Relaxed structures: TiCu2Ge

One point defect at a time was put into TiCu2Ge: Ti vacancy; Cu-on-Ti antisite; O interstitial. The perfect cell has 32 atoms. Its lattice was held, and the atoms relaxed.

A neutral Ti vacancy in TiCu2Ge (P4/mmm), 32-atom cell, relaxed in r2SCAN:
{"group": "I4/mmm", "cell": {"a": 10.427, "c": 8.004}, "sites": [["Cu", "16k", 0.1249, 0.3751, 0.25], ["Cu", "16m", 0.1238, 0.1238, 0.2428], ["Ge", "8i", 0, 0.2411, 0], ["Ge", "8j", 0, 0.2506, 0.5], ["Ti", "2b", 0, 0, 0.5], ["Ti", "4c", 0, 0.5, 0], ["Ti", "8h", 0.2478, 0.2478, 0.5]]}

A neutral Ti vacancy in TiCu2Ge (P4/mmm), 32-atom cell, relaxed in PBEsol:
{"group": "I4/mmm", "cell": {"a": 10.401, "c": 7.891}, "sites": [["Cu", "16k", 0.1248, 0.3752, 0.25], ["Cu", "16m", 0.1238, 0.1238, 0.2435], ["Ge", "8i", 0, 0.2402, 0], ["Ge", "8j", 0, 0.2507, 0.5], ["Ti", "2b", 0, 0, 0.5], ["Ti", "4c", 0, 0.5, 0], ["Ti", "8h", 0.2476, 0.2476, 0.5]]}

A neutral Cu-on-Ti antisite in TiCu2Ge (P4/mmm), 32-atom cell, relaxed in r2SCAN:
{"group": "I4/mmm", "cell": {"a": 10.427, "c": 8.004}, "sites": [["Cu", "2a", 0, 0, 0], ["Cu", "16k", 0.1252, 0.3748, 0.25], ["Cu", "16m", 0.1241, 0.1241, 0.2429], ["Ge", "8i", 0, 0.2483, 0], ["Ge", "8j", 0, 0.25, 0.5], ["Ti", "2b", 0, 0, 0.5], ["Ti", "4c", 0, 0.5, 0], ["Ti", "8h", 0.2465, 0.2465, 0.5]]}

A neutral Cu-on-Ti antisite in TiCu2Ge (P4/mmm), 32-atom cell, relaxed in PBEsol:
{"group": "I4/mmm", "cell": {"a": 10.401, "c": 7.891}, "sites": [["Cu", "2a", 0, 0, 0], ["Cu", "16k", 0.1252, 0.3748, 0.25], ["Cu", "16m", 0.1241, 0.1241, 0.243], ["Ge", "8i", 0, 0.2483, 0], ["Ge", "8j", 0, 0.2501, 0.5], ["Ti", "2b", 0, 0, 0.5], ["Ti", "4c", 0, 0.5, 0], ["Ti", "8h", 0.2462, 0.2462, 0.5]]}

A neutral O interstitial in TiCu2Ge (P4/mmm), 32-atom cell, relaxed in r2SCAN:
{"group": "I4/mmm", "cell": {"a": 10.427, "c": 8.004}, "sites": [["Cu", "8h", 0.1241, 0.1241, 0.5], ["Cu", "8h", 0.142, 0.142, 0], ["Cu", "16l", 0.1216, 0.3766, 0.5], ["Ge", "16n", 0, 0.2513, 0.2568], ["O", "2a", 0, 0, 0], ["Ti", "4d", 0, 0.5, 0.25], ["Ti", "4e", 0, 0, 0.2393], ["Ti", "8f", 0.25, 0.25, 0.25]]}

A neutral O interstitial in TiCu2Ge (P4/mmm), 32-atom cell, relaxed in PBEsol:
{"group": "I4/mmm", "cell": {"a": 10.401, "c": 7.891}, "sites": [["Cu", "8h", 0.1244, 0.1244, 0.5], ["Cu", "8h", 0.1408, 0.1408, 0], ["Cu", "16l", 0.122, 0.3766, 0.5], ["Ge", "16n", 0, 0.2513, 0.2565], ["O", "2a", 0, 0, 0], ["Ti", "4d", 0, 0.5, 0.25], ["Ti", "4e", 0, 0, 0.2412], ["Ti", "8f", 0.25, 0.25, 0.25]]}
